Relaxed structures from a DFT study of Pb on Hf's site in HfO2 (P21/c)

They can include metastable forms and reference structures, such as a clean host or a free molecule. Learned potentials proposed many of the starting structures, and made any amorphous part.

A periodic cell (Hf47O96Pb, charge -1, atomic moments summing to 0.9 μB), relaxed in r2SCAN:
144
Lattice="-4.249 10.3634 -5.2171 -4.249 -10.3634 -5.2171 -6.8419 0 10.4537" pbc="T T T"
Pb -7.555 0.162 -8.923
O -8.808 -1.457 -7.651
O -6.862 -4.316 -7.025
O -6.812 0.888 -6.863
Hf -10.26 -0.213 -6.733
Hf -8.042 -2.831 -6.291
Hf -8.048 2.369 -6.283
O -6.321 -1.735 -6.022
O -6.324 3.475 -6.01
O -4.575 -9.02 -5.458
O -4.49 -3.916 -5.337
O -9.614 1.242 -5.286
O -4.471 1.262 -5.311
O -4.496 6.404 -5.337
O -9.122 -1.26 -5.075
O -7.296 -3.468 -4.394
O -7.32 1.756 -4.359
O -7.313 6.896 -4.413
Hf -5.559 -7.569 -4.131
Hf -10.687 -2.369 -4.123
Hf -5.581 -2.375 -4.134
Hf -5.582 2.809 -4.127
Hf -5.606 7.971 -4.136
Hf -8.464 -4.979 -3.688
Hf -3.349 -4.963 -3.696
Hf -8.477 0.218 -3.68
Hf -3.358 0.225 -3.69
Hf -8.473 5.391 -3.689
Hf -3.357 5.394 -3.702
O -6.744 -6.058 -3.412
O -11.856 -0.868 -3.396
O -6.754 -0.864 -3.417
O -6.754 4.316 -3.409
O -10.03 -3.85 -2.721
O -4.929 -3.847 -2.73
O -10.046 1.334 -2.696
O -4.938 1.331 -2.722
O -4.935 6.463 -2.739
O -5.047 -8.949 -2.617
O -4.411 -6.497 -2.496
O -9.557 -1.337 -2.474
O -4.45 -1.336 -2.498
O -9.547 3.842 -2.487
O -4.442 3.832 -2.493
O -7.725 -4.326 -1.795
O -2.614 -4.307 -1.803
O -12.846 0.862 -1.782
O -7.737 0.852 -1.779
O -2.63 0.869 -1.812
O -7.729 6.048 -1.794
Hf -6.002 -5.412 -1.527
Hf -11.129 -0.22 -1.499
Hf -6.008 -0.216 -1.523
Hf -6.009 4.96 -1.526
Hf -8.891 -2.813 -1.083
Hf -3.803 -2.81 -1.094
Hf -8.904 2.367 -1.071
Hf -3.787 2.374 -1.079
Hf -8.895 7.56 -1.074
O -7.175 -6.916 -0.803
O -12.303 -1.725 -0.786
O -7.177 -1.733 -0.809
O -2.134 -1.7 -0.812
O -7.182 3.447 -0.806
O -2.094 3.485 -0.803
O -7.192 8.644 -0.787
O -10.45 -3.944 -0.114
O -5.369 -3.934 -0.116
O -10.469 1.252 -0.093
O -5.361 1.254 -0.115
O -10.464 6.443 -0.102
O -5.359 6.432 -0.112
O -9.976 -6.445 0.126
O -4.877 -6.441 0.121
O -9.973 -1.267 0.126
O -4.882 -1.256 0.118
O -9.962 3.936 0.125
O -4.877 3.924 0.118
O -8.157 -8.638 0.821
O -13.277 -3.451 0.823
O -8.159 -3.457 0.816
O -8.163 1.722 0.823
O -3.054 1.731 0.812
O -13.252 1.879 0.781
O -8.156 6.904 0.821
Hf -6.437 -7.565 1.096
Hf -11.517 -2.411 1.091
Hf -6.439 -2.373 1.09
Hf -11.534 2.828 1.094
Hf -6.441 2.802 1.088
Hf -9.319 -4.975 1.536
Hf -9.341 0.21 1.548
Hf -4.219 0.217 1.524
Hf -9.326 5.403 1.542
O -7.599 -6.043 1.799
O -7.604 -0.861 1.804
O -2.513 -0.861 1.795
O -7.607 4.313 1.807
O -12.699 4.353 1.809
O -12.523 -0.893 1.872
O -10.89 -3.859 2.506
O -5.782 -3.846 2.495
O -10.889 1.348 2.524
O -5.792 1.336 2.493
O -10.892 6.525 2.511
O -10.413 -6.511 2.733
O -5.302 -1.34 2.727
O -5.298 3.84 2.73
O -10.404 3.858 2.748
O -10.406 9.033 2.709
O -10.324 -1.348 2.77
O -8.577 -4.31 3.421
O -3.507 0.842 3.433
O -8.581 0.868 3.433
O -8.58 6.041 3.43
Hf -11.988 -5.4 3.714
Hf -6.856 -5.391 3.7
Hf -6.864 -0.218 3.7
Hf -11.991 4.959 3.712
Hf -6.865 4.957 3.698
Hf -11.952 -0.225 3.754
Hf -9.76 -7.974 4.134
Hf -4.646 2.367 4.138
Hf -9.775 7.554 4.14
Hf -9.747 -2.815 4.152
Hf -9.761 2.376 4.151
O -8.016 -6.883 4.392
O -8.027 -1.726 4.427
O -8.037 3.455 4.42
O -6.212 1.256 5.1
O -10.946 8.992 5.226
O -10.853 -6.413 5.341
O -5.724 -1.253 5.337
O -10.847 -1.255 5.361
O -10.84 3.912 5.353
O -9.015 -3.45 6.046
O -9.01 1.72 6.041
Hf -7.293 -2.368 6.315
Hf -7.298 2.807 6.315
Hf -5.08 0.214 6.749
O -8.481 -0.867 7.029
O -8.475 4.311 7.035
O -6.639 1.331 7.687
Hf -7.748 -0.218 8.913

A periodic cell (Hf23O48Pb, charge +2), relaxed in HSE06:
72
Lattice="5.9776 -5.1817 -5.2301 5.9776 5.1817 -5.2301 3.3847 0 10.4407" pbc="T T T"
O 8.454 0.816 -7.029
Hf 10.128 -0.27 -6.709
Hf 7.298 2.349 -6.35
O 8.952 -1.849 -5.896
O 10.82 1.272 -5.365
O 6.138 3.834 -5.2
O 6.264 -1.295 -5.134
O 11.311 -1.252 -5.115
O 8.01 1.759 -4.437
Hf 9.747 2.776 -4.178
Hf 9.851 -2.336 -4.046
Hf 6.876 0.216 -3.721
Hf 11.999 0.234 -3.746
O 8.647 -0.788 -3.458
O 7.941 -3.345 -3.356
O 10.454 1.345 -2.755
O 5.329 -3.911 -2.684
O 5.281 1.311 -2.72
O 5.757 -1.312 -2.532
O 10.916 -1.323 -2.511
O 5.744 3.798 -2.483
O 7.924 -3.935 -2.015
O 7.633 0.926 -1.86
O 12.79 0.936 -1.907
O 2.441 0.868 -1.747
Hf 14.426 -0.239 -1.599
Hf 4.176 -0.191 -1.528
Hf 9.332 -0.173 -1.55
Hf 6.377 -2.718 -1.113
Hf 6.439 2.353 -1.089
O 3.031 -1.74 -0.824
O 8.092 -1.608 -0.804
O 8.109 3.578 -0.821
O 4.841 1.267 -0.089
O 10.015 1.279 -0.149
O 5.345 -1.263 0.084
O 10.451 -1.26 0.075
O 7.246 -3.583 0.596
O 7.215 1.685 0.747
O 12.369 1.65 0.754
Hf 8.876 -2.374 0.997
Hf 8.903 2.803 1.05
Pb 0.792 0.032 1.463
Hf 6.029 0.208 1.499
Hf 11.131 0.206 1.48
O 7.676 -0.951 1.822
O 2.659 -0.811 1.796
O 7.692 4.258 1.812
O 12.79 -0.96 1.873
O 9.526 -3.843 2.428
O 9.563 1.319 2.45
O 4.515 1.335 2.499
O 10.011 -1.323 2.646
O 4.925 -1.334 2.709
O 10.021 3.837 2.685
O 6.782 0.887 3.382
Hf 3.467 -0.243 3.695
Hf 8.452 -0.208 3.67
Hf 10.606 -2.729 3.964
Hf 5.612 -2.816 4.118
Hf 5.582 2.374 4.128
O 7.317 -1.715 4.445
O 7.247 3.498 4.439
O 9.271 -3.911 5.07
O 4.023 1.238 5.083
O 9.109 1.224 5.091
O 4.511 -1.275 5.315
O 6.297 1.682 6.015
Hf 8.049 -2.36 6.306
Hf 7.979 2.739 6.298
Hf 5.123 0.187 6.741
O 6.835 -0.891 7.035

A periodic cell (Hf23O48Pb), relaxed in HSE06:
72
Lattice="5.9776 -5.1817 -5.2301 5.9776 5.1817 -5.2301 3.3847 0 10.4407" pbc="T T T"
O 8.47 0.861 -7.033
Hf 10.188 -0.22 -6.759
Hf 7.295 -2.799 -6.333
Hf 7.304 2.374 -6.321
O 9.027 -1.728 -6.043
O 10.846 1.251 -5.349
O 11.333 -1.258 -5.118
O 6.217 -1.244 -5.12
O 6.194 3.92 -5.137
O 8.033 -3.402 -4.443
O 8.033 1.74 -4.42
Hf 9.778 2.784 -4.158
Hf 9.77 -2.37 -4.144
Hf 6.869 0.214 -3.707
Hf 11.983 0.214 -3.717
O 8.602 -0.851 -3.432
O 5.277 -3.843 -2.715
O 5.295 1.317 -2.734
O 10.414 1.334 -2.739
O 5.793 -1.337 -2.506
O 10.904 -1.331 -2.51
O 5.762 3.804 -2.494
O 7.637 -4.309 -1.754
O 2.495 0.865 -1.805
O 7.609 0.865 -1.813
O 12.714 0.862 -1.824
Hf 14.433 -0.208 -1.556
Hf 4.217 -0.216 -1.531
Hf 9.333 -0.211 -1.538
Hf 6.44 -2.797 -1.087
Hf 6.442 2.363 -1.083
O 3.042 -1.724 -0.808
O 8.162 -1.718 -0.815
O 8.165 3.45 -0.817
O 4.871 1.251 -0.116
O 9.981 1.258 -0.126
O 5.358 -1.26 0.106
O 10.471 -1.253 0.1
O 7.164 -3.435 0.815
O 7.175 1.723 0.809
O 12.289 1.729 0.794
Hf 8.896 -2.368 1.075
Hf 8.897 2.802 1.075
Pb 0.917 0.184 1.535
Hf 6 0.209 1.527
Hf 11.12 0.217 1.509
O 2.704 -0.863 1.818
O 7.728 -0.86 1.797
O 12.835 -0.866 1.786
O 7.728 4.321 1.784
O 9.551 -3.845 2.471
O 4.442 1.342 2.5
O 9.551 1.337 2.485
O 4.945 -1.337 2.733
O 10.033 -1.329 2.708
O 10.033 3.846 2.711
O 6.744 0.869 3.415
Hf 3.384 -0.219 3.729
Hf 8.465 -0.209 3.688
Hf 5.581 -2.81 4.132
Hf 5.572 2.381 4.129
O 7.294 -1.72 4.409
O 7.293 3.455 4.402
O 9.09 -3.899 5.049
O 4.01 1.259 5.112
O 9.117 1.263 5.096
O 4.493 -1.256 5.338
O 6.309 1.722 6.024
Hf 8.039 -2.372 6.295
Hf 8.016 2.794 6.301
Hf 5.139 0.213 6.75
O 6.862 -0.872 7.022

A periodic cell (Hf23O48Pb, charge -1, net moment 1 μB), relaxed in HSE06:
72
Lattice="5.9776 -5.1817 -5.2301 5.9776 5.1817 -5.2301 3.3847 0 10.4407" pbc="T T T"
O 8.447 0.839 -7.029
Hf 10.198 -0.21 -6.77
Hf 7.306 -2.796 -6.327
Hf 7.293 2.376 -6.327
O 9.035 -1.706 -6.062
O 10.854 1.234 -5.32
O 6.138 3.831 -5.23
O 11.348 -1.255 -5.109
O 6.222 -1.245 -5.122
O 8.051 -3.322 -4.459
O 8.027 1.752 -4.418
Hf 9.772 -2.357 -4.157
Hf 9.791 2.776 -4.154
Hf 6.87 0.212 -3.714
Hf 11.982 0.217 -3.706
O 8.618 -0.825 -3.436
O 5.293 1.288 -2.747
O 10.409 1.338 -2.725
O 5.203 -3.779 -2.643
O 5.82 -1.327 -2.51
O 10.899 -1.323 -2.505
O 5.688 3.738 -2.459
O 2.499 0.858 -1.805
O 7.609 0.866 -1.81
O 12.71 0.855 -1.816
O 7.657 -4.301 -1.669
Hf 14.439 -0.216 -1.556
Hf 4.224 -0.227 -1.539
Hf 9.33 -0.209 -1.534
Hf 6.437 -2.81 -1.084
Hf 6.43 2.352 -1.084
O 3.043 -1.732 -0.812
O 8.161 -1.712 -0.812
O 8.159 3.439 -0.819
O 4.868 1.246 -0.119
O 9.979 1.26 -0.121
O 5.359 -1.262 0.099
O 10.465 -1.252 0.103
O 7.151 -3.413 0.848
O 7.17 1.724 0.819
O 12.283 1.738 0.803
Hf 8.897 -2.371 1.076
Hf 8.895 2.801 1.071
Pb 0.955 0.163 1.513
Hf 5.995 0.204 1.533
Hf 11.121 0.218 1.51
O 2.799 -0.88 1.846
O 7.737 -0.848 1.791
O 12.839 -0.848 1.76
O 7.731 4.325 1.78
O 9.563 -3.853 2.454
O 4.443 1.347 2.497
O 9.541 1.341 2.485
O 5.014 -1.342 2.744
O 10.03 -1.333 2.706
O 10.046 3.846 2.681
O 6.747 0.874 3.416
Hf 3.382 -0.224 3.727
Hf 8.462 -0.216 3.691
Hf 5.59 -2.808 4.135
Hf 5.564 2.382 4.124
O 7.286 -1.704 4.417
O 7.242 3.475 4.397
O 9.042 -3.85 4.985
O 9.113 1.236 5.095
O 4.019 1.261 5.115
O 4.489 -1.255 5.329
O 6.314 1.717 6.02
Hf 8.054 -2.388 6.302
Hf 8.016 2.793 6.292
Hf 5.146 0.208 6.744
O 6.87 -0.878 7.021

A periodic cell (Hf23O48Pb, charge -2), relaxed in HSE06:
72
Lattice="5.9776 -5.1817 -5.2301 5.9776 5.1817 -5.2301 3.3847 0 10.4407" pbc="T T T"
O 8.424 0.81 -7.02
Hf 10.204 -0.21 -6.772
Hf 7.31 -2.802 -6.31
Hf 7.283 2.366 -6.332
O 9.028 -1.686 -6.071
O 10.858 1.211 -5.291
O 6.224 -1.255 -5.119
O 11.356 -1.263 -5.094
O 8.069 -3.269 -4.47
O 8.016 1.758 -4.411
Hf 9.767 -2.35 -4.163
Hf 9.796 2.763 -4.149
Hf 6.864 0.203 -3.716
Hf 11.975 0.209 -3.693
O 8.626 -0.81 -3.432
O 5.286 1.249 -2.754
O 10.399 1.337 -2.708
O 5.124 -3.724 -2.574
O 5.841 -1.327 -2.509
O 10.889 -1.321 -2.492
O 5.602 3.66 -2.416
O 2.501 0.848 -1.803
O 12.697 0.845 -1.807
O 7.605 0.861 -1.804
O 7.673 -4.301 -1.582
Hf 14.438 -0.224 -1.554
Hf 4.225 -0.245 -1.542
Hf 9.322 -0.214 -1.524
Hf 6.429 -2.829 -1.076
Hf 6.415 2.334 -1.074
O 3.036 -1.742 -0.808
O 8.154 -1.712 -0.803
O 8.148 3.424 -0.816
O 4.86 1.232 -0.117
O 9.973 1.256 -0.114
O 5.358 -1.271 0.097
O 10.453 -1.254 0.114
O 7.165 1.716 0.83
O 12.274 1.739 0.815
O 7.134 -3.399 0.886
Hf 8.892 -2.38 1.083
Hf 8.889 2.793 1.069
Pb 0.953 0.125 1.5
Hf 5.987 0.19 1.546
Hf 11.118 0.213 1.518
O 12.837 -0.839 1.745
O 7.745 -0.842 1.789
O 7.727 4.318 1.785
O 2.893 -0.9 1.88
O 9.568 -3.869 2.441
O 4.445 1.348 2.501
O 9.528 1.339 2.486
O 10.022 -1.344 2.71
O 10.057 3.84 2.655
O 5.092 -1.352 2.757
O 6.753 0.879 3.42
Hf 3.369 -0.228 3.731
Hf 8.459 -0.228 3.697
Hf 5.595 -2.81 4.143
Hf 5.553 2.376 4.128
O 7.275 -1.693 4.434
O 7.182 3.501 4.406
O 8.996 -3.815 4.931
O 9.108 1.201 5.101
O 4.029 1.26 5.127
O 9.46 3.742 5.12
O 4.479 -1.261 5.324
O 6.317 1.707 6.023
Hf 8.066 -2.411 6.312
Hf 8.009 2.786 6.288
Hf 5.146 0.197 6.743
O 6.873 -0.892 7.025

A periodic cell (Hf23O48Pb, charge +1, net moment 1 μB), relaxed in HSE06:
72
Lattice="5.9776 -5.1817 -5.2301 5.9776 5.1817 -5.2301 3.3847 0 10.4407" pbc="T T T"
O 8.458 0.858 -7.04
Hf 10.165 -0.214 -6.756
Hf 7.299 2.365 -6.322
O 9.03 -1.723 -6.02
O 10.847 1.261 -5.352
O 6.239 -1.277 -5.121
O 11.371 -1.233 -5.124
O 6.174 3.887 -5.132
O 8.122 -3.457 -4.467
O 8.039 1.713 -4.42
Hf 9.768 2.782 -4.164
Hf 9.9 -2.316 -4.139
Hf 6.863 0.2 -3.71
Hf 12.01 0.246 -3.715
O 8.569 -0.957 -3.427
O 5.266 -3.85 -2.72
O 5.298 1.297 -2.729
O 10.416 1.328 -2.745
O 5.778 -1.342 -2.51
O 10.929 -1.311 -2.515
O 5.733 3.778 -2.479
O 7.644 -4.269 -1.825
O 7.625 0.857 -1.835
O 12.732 0.886 -1.824
O 2.479 0.874 -1.723
Hf 4.212 -0.219 -1.516
Hf 9.342 -0.217 -1.538
Hf 14.433 -0.212 -1.545
Hf 6.434 -2.786 -1.093
Hf 6.463 2.346 -1.094
O 3.04 -1.742 -0.813
O 8.153 -1.702 -0.81
O 8.162 3.465 -0.834
O 4.865 1.266 -0.108
O 9.979 1.262 -0.133
O 5.353 -1.251 0.101
O 10.47 -1.248 0.087
O 7.181 -3.437 0.788
O 7.175 1.725 0.8
O 12.286 1.735 0.789
Hf 8.896 -2.359 1.058
Hf 8.894 2.808 1.074
Hf 6.002 0.208 1.526
Hf 11.117 0.225 1.498
Pb 0.839 0.11 1.562
O 7.718 -0.864 1.801
O 12.829 -0.868 1.788
O 2.69 -0.834 1.783
O 7.737 4.328 1.793
O 9.553 -3.828 2.476
O 9.544 1.343 2.482
O 4.457 1.362 2.498
O 4.923 -1.33 2.726
O 10.029 -1.313 2.689
O 10.031 3.852 2.722
O 6.741 0.866 3.421
Hf 3.381 -0.203 3.712
Hf 8.453 -0.201 3.683
Hf 5.573 -2.8 4.129
Hf 10.651 -2.75 4.057
Hf 5.57 2.379 4.138
O 7.297 -1.716 4.416
O 7.29 3.449 4.41
O 9.143 -3.903 5.074
O 9.111 1.241 5.107
O 4 1.258 5.108
O 4.489 -1.249 5.34
O 6.282 1.718 6.047
Hf 8.021 -2.367 6.298
Hf 7.99 2.769 6.312
Hf 5.118 0.198 6.759
O 6.85 -0.858 7.037

A periodic cell (Hf23O48Pb, charge +1, net moment 1 μB), relaxed in HSE06:
72
Lattice="5.9776 -5.1817 -5.2301 5.9776 5.1817 -5.2301 3.3847 0 10.4407" pbc="T T T"
O 8.42 0.775 -7.006
Hf 10.144 -0.259 -6.727
Hf 7.291 2.352 -6.357
O 8.945 -1.874 -5.89
O 10.843 1.245 -5.365
O 6.103 3.784 -5.269
O 6.275 -1.301 -5.128
O 11.305 -1.265 -5.106
O 7.997 1.798 -4.425
Hf 9.784 2.753 -4.201
Hf 9.827 -2.336 -4.039
Hf 11.998 0.235 -3.752
Hf 6.869 0.225 -3.732
O 8.658 -0.745 -3.494
O 7.924 -3.133 -3.005
O 10.449 1.342 -2.754
O 5.235 -3.848 -2.652
O 5.273 1.313 -2.727
O 5.761 -1.279 -2.54
O 10.9 -1.328 -2.513
O 5.71 3.781 -2.478
O 7.888 -4.074 -1.897
O 7.619 0.917 -1.854
O 12.772 0.907 -1.899
O 2.425 0.848 -1.743
Hf 9.327 -0.169 -1.557
Hf 14.432 -0.242 -1.6
Hf 4.179 -0.202 -1.535
Hf 6.41 -2.729 -1.173
Hf 6.42 2.357 -1.098
O 3.042 -1.765 -0.85
O 8.114 -1.619 -0.812
O 8.121 3.56 -0.846
O 10.003 1.274 -0.152
O 4.83 1.261 -0.091
O 5.361 -1.269 0.058
O 10.451 -1.258 0.075
O 7.208 -3.524 0.654
O 7.201 1.697 0.748
O 12.344 1.663 0.773
Hf 8.869 -2.375 0.996
Hf 8.899 2.799 1.038
Pb 0.883 0.033 1.423
Hf 6.024 0.2 1.486
Hf 11.122 0.203 1.485
O 7.702 -0.913 1.8
O 2.843 -0.806 1.776
O 7.698 4.265 1.791
O 12.777 -0.954 1.861
O 9.532 -3.851 2.401
O 9.552 1.326 2.447
O 4.514 1.327 2.496
O 10.001 -1.33 2.646
O 5.023 -1.352 2.722
O 10.027 3.835 2.658
O 6.781 0.893 3.38
Hf 3.518 -0.276 3.691
Hf 8.444 -0.212 3.672
Hf 10.588 -2.738 3.956
Hf 5.628 -2.831 4.122
Hf 5.578 2.375 4.13
O 7.314 -1.712 4.439
O 7.21 3.52 4.434
O 9.166 -3.854 4.986
O 4.035 1.229 5.081
O 9.105 1.204 5.091
O 4.519 -1.288 5.311
O 6.305 1.687 6.015
Hf 8.063 -2.386 6.315
Hf 7.987 2.762 6.292
Hf 5.132 0.184 6.733
O 6.841 -0.887 7.025

A periodic cell (Hf23O48Pb, charge +2), relaxed in DD-RSH-CAM:
72
Lattice="5.9776 -5.1817 -5.2301 5.9776 5.1817 -5.2301 3.3847 0 10.4407" pbc="T T T"
O 8.468 0.834 -7.047
Hf 10.128 -0.267 -6.708
Hf 7.302 2.351 -6.349
O 8.945 -1.838 -5.882
O 10.828 1.277 -5.368
O 6.13 3.832 -5.191
O 6.249 -1.295 -5.133
O 11.299 -1.249 -5.109
O 8.025 1.736 -4.457
Hf 9.744 2.775 -4.177
Hf 9.847 -2.334 -4.042
Hf 6.879 0.214 -3.722
Hf 12.003 0.234 -3.746
O 7.953 -3.377 -3.372
O 8.636 -0.802 -3.436
O 10.464 1.343 -2.758
O 5.342 -3.915 -2.688
O 5.291 1.308 -2.727
O 5.748 -1.315 -2.531
O 10.904 -1.322 -2.507
O 5.734 3.8 -2.477
O 7.926 -3.927 -2.03
O 7.637 0.934 -1.871
O 12.796 0.946 -1.919
O 2.455 0.886 -1.771
Hf 14.422 -0.238 -1.597
Hf 4.175 -0.189 -1.531
Hf 9.328 -0.171 -1.547
Hf 6.38 -2.714 -1.111
Hf 6.443 2.356 -1.09
O 3.02 -1.721 -0.804
O 8.087 -1.602 -0.79
O 8.106 3.581 -0.805
O 10.026 1.281 -0.151
O 4.854 1.268 -0.095
O 5.337 -1.265 0.086
O 10.441 -1.263 0.08
O 7.248 -3.585 0.589
O 12.379 1.639 0.738
O 7.221 1.678 0.735
Hf 8.873 -2.376 1
Hf 8.9 2.802 1.051
Pb 0.784 0.026 1.469
Hf 6.033 0.208 1.497
Hf 11.136 0.205 1.479
O 7.673 -0.955 1.832
O 2.631 -0.837 1.82
O 7.687 4.251 1.826
O 12.783 -0.972 1.887
O 9.538 -3.843 2.426
O 9.575 1.32 2.445
O 4.524 1.333 2.494
O 4.914 -1.33 2.711
O 10.003 -1.319 2.652
O 10.011 3.842 2.691
O 6.79 0.901 3.365
Hf 3.461 -0.241 3.694
Hf 8.449 -0.204 3.669
Hf 10.61 -2.725 3.961
Hf 5.614 -2.814 4.117
Hf 5.584 2.375 4.126
O 7.307 -1.702 4.457
O 7.24 3.507 4.452
O 9.291 -3.914 5.07
O 4.03 1.241 5.077
O 9.119 1.227 5.085
O 4.499 -1.275 5.318
O 6.306 1.668 5.996
Hf 8.046 -2.36 6.303
Hf 7.974 2.736 6.298
Hf 5.125 0.185 6.739
O 6.828 -0.903 7.049

A periodic cell (Hf23O48Pb, charge +1, net moment 1 μB), relaxed in DD-RSH-CAM:
72
Lattice="5.9776 -5.1817 -5.2301 5.9776 5.1817 -5.2301 3.3847 0 10.4407" pbc="T T T"
O 8.434 0.793 -7.026
Hf 10.143 -0.255 -6.726
Hf 7.292 2.355 -6.356
O 8.937 -1.865 -5.875
O 10.851 1.25 -5.367
O 6.095 3.78 -5.262
O 6.262 -1.301 -5.128
O 11.294 -1.262 -5.101
O 8.01 1.775 -4.447
Hf 9.782 2.751 -4.203
Hf 9.826 -2.332 -4.033
Hf 12.002 0.236 -3.753
Hf 6.871 0.223 -3.734
O 8.653 -0.751 -3.476
O 7.925 -3.143 -3.002
O 10.46 1.341 -2.758
O 5.248 -3.854 -2.656
O 5.283 1.309 -2.734
O 5.754 -1.282 -2.54
O 10.889 -1.328 -2.509
O 5.701 3.78 -2.473
O 7.887 -4.069 -1.901
O 7.624 0.927 -1.866
O 12.78 0.92 -1.912
O 2.441 0.867 -1.769
Hf 9.324 -0.164 -1.556
Hf 14.427 -0.241 -1.597
Hf 4.178 -0.201 -1.539
Hf 6.416 -2.726 -1.174
Hf 6.424 2.357 -1.097
O 3.03 -1.745 -0.832
O 8.111 -1.612 -0.804
O 8.117 3.563 -0.827
O 10.015 1.276 -0.156
O 4.843 1.261 -0.097
O 5.352 -1.272 0.06
O 10.442 -1.261 0.08
O 7.214 -3.53 0.644
O 7.207 1.687 0.736
O 12.354 1.651 0.755
Hf 8.867 -2.376 0.997
Hf 8.895 2.797 1.04
Pb 0.876 0.024 1.431
Hf 6.026 0.199 1.486
Hf 11.127 0.202 1.484
O 7.696 -0.922 1.81
O 2.815 -0.837 1.804
O 7.691 4.257 1.806
O 12.77 -0.967 1.875
O 9.544 -3.849 2.397
O 9.565 1.327 2.442
O 4.519 1.324 2.49
O 5.014 -1.345 2.728
O 9.992 -1.324 2.651
O 10.017 3.842 2.663
O 6.789 0.906 3.363
Hf 3.511 -0.275 3.695
Hf 8.44 -0.208 3.671
Hf 10.59 -2.734 3.952
Hf 5.632 -2.826 4.12
Hf 5.579 2.377 4.127
O 7.201 3.53 4.447
O 7.306 -1.7 4.45
O 9.181 -3.855 4.982
O 4.045 1.231 5.075
O 9.116 1.205 5.084
O 4.506 -1.288 5.315
O 6.316 1.671 5.994
Hf 8.061 -2.388 6.311
Hf 7.98 2.757 6.292
Hf 5.135 0.182 6.732
O 6.834 -0.901 7.038

A periodic cell (Hf23O48Pb), relaxed in DD-RSH-CAM:
72
Lattice="5.9776 -5.1817 -5.2301 5.9776 5.1817 -5.2301 3.3847 0 10.4407" pbc="T T T"
O 8.476 0.871 -7.045
Hf 10.185 -0.217 -6.76
Hf 7.299 -2.797 -6.331
Hf 7.307 2.378 -6.32
O 9.021 -1.718 -6.03
O 10.855 1.253 -5.351
O 11.322 -1.259 -5.113
O 6.208 -1.247 -5.116
O 6.191 3.925 -5.127
O 8.038 -3.421 -4.454
O 8.039 1.729 -4.432
Hf 9.772 2.783 -4.158
Hf 9.764 -2.374 -4.145
Hf 6.872 0.211 -3.706
Hf 11.987 0.212 -3.716
O 8.594 -0.863 -3.419
O 5.292 -3.849 -2.722
O 5.305 1.316 -2.738
O 10.422 1.332 -2.743
O 5.783 -1.337 -2.503
O 10.893 -1.33 -2.507
O 5.756 3.809 -2.491
O 7.64 -4.3 -1.773
O 2.502 0.875 -1.818
O 7.614 0.875 -1.825
O 12.721 0.872 -1.835
Hf 14.431 -0.205 -1.555
Hf 4.214 -0.214 -1.533
Hf 9.328 -0.208 -1.539
Hf 6.444 -2.795 -1.087
Hf 6.445 2.367 -1.083
O 3.037 -1.714 -0.796
O 8.155 -1.709 -0.803
O 8.158 3.46 -0.805
O 4.88 1.252 -0.119
O 9.991 1.26 -0.13
O 5.348 -1.262 0.109
O 10.461 -1.255 0.103
O 7.171 -3.446 0.802
O 7.181 1.714 0.796
O 12.295 1.718 0.781
Hf 8.893 -2.372 1.074
Hf 8.893 2.8 1.075
Pb 0.92 0.183 1.538
Hf 6.005 0.206 1.528
Hf 11.123 0.215 1.509
O 2.687 -0.871 1.827
O 7.722 -0.87 1.81
O 12.83 -0.876 1.799
O 7.723 4.312 1.798
O 9.562 -3.847 2.468
O 4.452 1.34 2.496
O 9.561 1.336 2.482
O 4.934 -1.335 2.736
O 10.024 -1.328 2.712
O 10.024 3.849 2.715
O 6.751 0.878 3.403
Hf 3.378 -0.216 3.726
Hf 8.461 -0.207 3.688
Hf 5.584 -2.806 4.132
Hf 5.577 2.384 4.129
O 7.288 -1.71 4.422
O 7.289 3.465 4.416
O 9.102 -3.899 5.049
O 4.02 1.26 5.106
O 9.127 1.266 5.093
O 4.482 -1.256 5.34
O 6.318 1.713 6.012
Hf 8.035 -2.376 6.294
Hf 8.015 2.794 6.301
Hf 5.144 0.211 6.749
O 6.856 -0.882 7.034

A periodic cell (Hf23O48Pb, charge -1, net moment 1 μB), relaxed in DD-RSH-CAM:
72
Lattice="5.9776 -5.1817 -5.2301 5.9776 5.1817 -5.2301 3.3847 0 10.4407" pbc="T T T"
O 8.454 0.849 -7.041
Hf 10.198 -0.207 -6.772
Hf 7.306 -2.791 -6.33
Hf 7.295 2.376 -6.328
O 9.027 -1.695 -6.047
O 10.864 1.236 -5.322
O 6.131 3.826 -5.231
O 11.339 -1.257 -5.105
O 6.213 -1.247 -5.118
O 8.061 -3.336 -4.471
O 8.034 1.74 -4.431
Hf 9.773 -2.354 -4.157
Hf 9.789 2.77 -4.156
Hf 6.87 0.209 -3.713
Hf 11.985 0.213 -3.707
O 8.609 -0.838 -3.421
O 5.302 1.285 -2.749
O 10.419 1.335 -2.728
O 5.213 -3.78 -2.644
O 5.809 -1.323 -2.506
O 10.889 -1.321 -2.498
O 5.678 3.735 -2.453
O 2.506 0.869 -1.818
O 7.615 0.877 -1.823
O 12.715 0.867 -1.831
O 7.666 -4.291 -1.692
Hf 14.438 -0.211 -1.555
Hf 4.22 -0.226 -1.538
Hf 9.326 -0.206 -1.533
Hf 6.438 -2.809 -1.085
Hf 6.43 2.356 -1.083
O 3.035 -1.723 -0.796
O 8.154 -1.703 -0.8
O 8.153 3.45 -0.806
O 4.876 1.247 -0.122
O 9.989 1.262 -0.125
O 5.349 -1.264 0.104
O 10.454 -1.253 0.107
O 7.16 -3.426 0.832
O 7.178 1.713 0.804
O 12.29 1.727 0.789
Hf 8.894 -2.373 1.075
Hf 8.892 2.799 1.07
Pb 0.952 0.165 1.513
Hf 6.001 0.202 1.532
Hf 11.123 0.217 1.512
O 7.73 -0.86 1.805
O 12.828 -0.861 1.776
O 7.724 4.313 1.795
O 2.788 -0.895 1.861
O 9.573 -3.855 2.447
O 4.454 1.345 2.492
O 9.549 1.339 2.48
O 5.003 -1.337 2.747
O 10.019 -1.329 2.709
O 10.036 3.849 2.684
O 6.755 0.885 3.402
Hf 3.381 -0.221 3.732
Hf 8.46 -0.213 3.691
Hf 5.593 -2.804 4.136
Hf 5.569 2.384 4.126
O 7.278 -1.692 4.431
O 7.236 3.487 4.412
O 9.05 -3.841 4.974
O 9.123 1.237 5.092
O 4.031 1.265 5.112
O 4.479 -1.258 5.334
O 6.322 1.707 6.008
Hf 8.054 -2.395 6.302
Hf 8.015 2.793 6.293
Hf 5.15 0.205 6.744
O 6.863 -0.89 7.036
